Magnetic moments of Cd2NiGaO5 (Ima2)

The starting structure is that of Ca2MnAlO5 (Ima2), with Mn replaced by Ni, Ca replaced by Cd, and Al replaced by Ga.

VASP relaxed the atoms and the lattice in PBE+U, with PBE PAW potentials (O, Ni_pv, Ga_d, Cd), a 520 eV cutoff, Gaussian smearing of 0.05 eV, U = 6.2 eV on Ni d and 4×4×4 k-points along the computed cell's own vectors. r2SCAN was run once at that geometry, with no U, from the same starting spins. The spins are collinear and spin–orbit coupling is left out, so no moment has an orbital part. An atom's moment is the part within a sphere round it, so the atoms' moments needn't add up to the cell's. In a test, such moments on V to Ni lay typically 0.2 to 0.4 μB from measured ordered moments. In a test, a search of spin orders like the one below ended with antiparallel spins for three in four known antiferromagnets, and with parallel ones for seven in eight ferromagnets.

Computing times, on virtual CPUs of a shared Intel Xeon server
Method | k-points | Work | Runs | Total CPU time
PBE+U (VASP) | 4×4×4 | 1 cell of 18 atoms, relaxed | 10 | 4.5 h
r2SCAN (VASP) | 4×4×4 | 1 cell of 18 atoms, fixed geometry | 1 | 46 min
A total includes any relaxation, mostly from another method's geometry, and further runs for band edges, spin states, other properties or references, whose cells and meshes can differ.

In a metal, r2SCAN tends to overstate moments. The PBE+U formation energy is against the pure elements, each relaxed by the same method but with no U on Ni. It includes the fitted corrections of Wang et al. (2021) that the Materials Project uses: −0.687 eV for each O and −2.541 eV for each Ni. In a test on known compounds, such values lay typically 0.05 eV per atom from measured enthalpies, and over 0.18 in one case of ten. It doesn't show whether the crystal is stable against other compounds.

The crystal is orthorhombic, Ima2 (No. 46), with a = 14.645 Å, b = 5.558 Å, c = 5.406 Å. These and the sites are of the conventional cell, and the computed one has 18 atoms.

Element | Site | Position | Spin moment in PBE+U (μB) | Spin moment in r2SCAN (μB)
O | 4b | 3/4, 0.1347, 0.1211 | 0.00 | 0.00
O | 8c | 0.1421, 0.4038, 0.0512 | −0.02 | 0.02
O | 8c | 0.5303, 0.2393, 0.2466 | −0.22 | −0.07
Ni | 4a | 0, 0, 0.5021 | 1.54 | 1.09
Ga | 4b | 3/4, 0.0551, 0.4661 | 0.01 | 0.01
Cd | 8c | 0.1122, 0.4819, 0.4776 | 0.00 | 0.00

Property | Method and value
Net spin moment of the 18-atom cell | PBE+U gives 2.00 μB, r2SCAN gives 2.00 μB
Formation energy | PBE+U gives −1.463 eV/atom
Volume | PBE+U gives 12.22 Å³ per atom

In PBE+U the state given has parallel spins, and no gap or one of under 0.1 eV. Its spins started with sizes of 3 μB on Ni. The crystal was first relaxed from a start with parallel spins, and one other pattern of signs was then tried at that geometry. The first state is the one given. The other had antiparallel spins that cancel, and lay 159 meV per atom of Ni above it. An order that wasn't tried may lie lower. The relaxation kept the symmetry of the atoms and their starting spins. Any distortions of under 0.02 Å were then averaged out.